Re3Mn3Pt2 (Amm2)

The starting structure is that of Mn3Pt (P6_3/mmc), with 1/2 of the Mn replaced by Re in one ordered arrangement.

The geometry is from PBEsol (VASP, 500 eV cutoff) under symmetry constraints. Values from the machine-learned potential PET-OMat-S follow a separate relaxation.

Computing times, on virtual CPUs of a shared server
Method | k-points | One run
PBEsol (VASP) | 9×8×8 | 2.7 min on 4 CPUs
PET-OMat-S | n/a | under 1 s on 1 CPU
One run is the wall time to compute the 8-atom cell from scratch, at fixed geometry with those k-points, plus any analysis of its bands, orbitals and charges, which differs between methods.

The density of states is a broadened average over interpolated bands, and can be 20% or more from the value at the Fermi level itself. The orbitals' densities at the program's own Fermi level add up to more than the PBEsol density of states. Two such values in three are over 10% too low, and some by half. The properties listed below are for a state with no moment on Mn. The formation energy's elemental references include antiferromagnetic fcc Mn.

data_Re3Mn3Pt2
_symmetry_space_group_name_H-M 'Amm2'
_symmetry_Int_Tables_number 38
_cell_length_a 4.212
_cell_length_b 5.398
_cell_length_c 9.292
_cell_angle_alpha 90
_cell_angle_beta 90
_cell_angle_gamma 90
loop_
_atom_site_label
_atom_site_fract_x
_atom_site_fract_y
_atom_site_fract_z
Mn1 0.5 0 0.8455
Mn2 0 0.2761 0.4185
Re1 0.5 0.2405 0.0741
Re2 0 0 0.1592
Pt1 0 0 0.6732
Pt2 0.5 0 0.3368

At 0 K, PET-OMat-S finds no imaginary vibration in a supercell of 64 atoms.

Property | PBEsol | PET-OMat-S
Formation energy (eV/atom) | −0.183 | −0.148
Volume per atom (Å³) | 13.20 | 13.61
Bulk modulus (GPa) | n/a | 277
Density of states at E_F (states/eV per atom) | 0.46 | n/a

It has no band gap in PBEsol, and the states at the Fermi level are mainly Mn d and Re d.